Relaxed structures: Ti3VN2

In Ti3VN2, every V atom was replaced by Cr, Zr, Nb or Hf. Each began in the structure of Ti3VN2, and the atoms and the lattice relaxed within its symmetry.

Ti3VN2 (Imma), relaxed in PBEsol (Quantum ESPRESSO):
{"group": "Imma", "cell": {"a": 5.928, "b": 6.941, "c": 6.756}, "sites": [["N", "4d", 0.25, 0.25, 0.75], ["N", "4e", 0, 0.25, 0.258], ["Ti", "4e", 0, 0.25, 0.9552], ["Ti", "8g", 0.25, 0.0455, 0.25], ["V", "4e", 0, 0.25, 0.5505]]}

Ti3CrN2 (Imma), spin-polarized, relaxed in r2SCAN (VASP) (doubtful):
{"group": "Imma", "cell": {"a": 5.972, "b": 6.995, "c": 6.848}, "sites": [["Cr", "4e", 0, 0.25, 0.5431], ["N", "4d", 0.25, 0.25, 0.75], ["N", "4e", 0, 0.25, 0.2537], ["Ti", "4e", 0, 0.25, 0.9516], ["Ti", "8g", 0.25, 0.0453, 0.25]]}

ZrTi3N2 (Imma), relaxed in PBEsol (Quantum ESPRESSO):
{"group": "Imma", "cell": {"a": 6.147, "b": 6.946, "c": 7.291}, "sites": [["N", "4d", 0.25, 0.25, 0.75], ["N", "4e", 0, 0.25, 0.235], ["Ti", "4e", 0, 0.25, 0.9507], ["Ti", "8g", 0.25, 0.0491, 0.25], ["Zr", "4e", 0, 0.25, 0.5397]]}

Ti3NbN2 (Imma), relaxed in r2SCAN (VASP):
{"group": "Imma", "cell": {"a": 6.104, "b": 6.995, "c": 7.118}, "sites": [["N", "4d", 0.25, 0.25, 0.75], ["N", "4e", 0, 0.25, 0.2433], ["Nb", "4e", 0, 0.25, 0.5419], ["Ti", "4e", 0, 0.25, 0.9539], ["Ti", "8g", 0.25, 0.047, 0.25]]}

HfTi3N2 (Imma), relaxed in PBEsol (Quantum ESPRESSO):
{"group": "Imma", "cell": {"a": 6.125, "b": 6.946, "c": 7.233}, "sites": [["Hf", "4e", 0, 0.25, 0.5411], ["N", "4d", 0.25, 0.25, 0.75], ["N", "4e", 0, 0.25, 0.2384], ["Ti", "4e", 0, 0.25, 0.9527], ["Ti", "8g", 0.25, 0.0491, 0.25]]}

HfTi3N2 (Imma), held on the lattice of Ti3VN2, relaxed in PBEsol (Quantum ESPRESSO):
{"group": "Imma", "cell": {"a": 5.928, "b": 6.941, "c": 6.756}, "sites": [["Hf", "4e", 0, 0.25, 0.5388], ["N", "4d", 0.25, 0.25, 0.75], ["N", "4e", 0, 0.25, 0.2346], ["Ti", "4e", 0, 0.25, 0.9503], ["Ti", "8g", 0.25, 0.046, 0.25]]}

HfTi3N2 (Imma), held on the lattice of Ti3VN2, relaxed in r2SCAN (VASP):
{"group": "Imma", "cell": {"a": 5.976, "b": 6.995, "c": 6.81}, "sites": [["Hf", "4e", 0, 0.25, 0.5401], ["N", "4d", 0.25, 0.25, 0.75], ["N", "4e", 0, 0.25, 0.2366], ["Ti", "4e", 0, 0.25, 0.9516], ["Ti", "8g", 0.25, 0.046, 0.25]]}
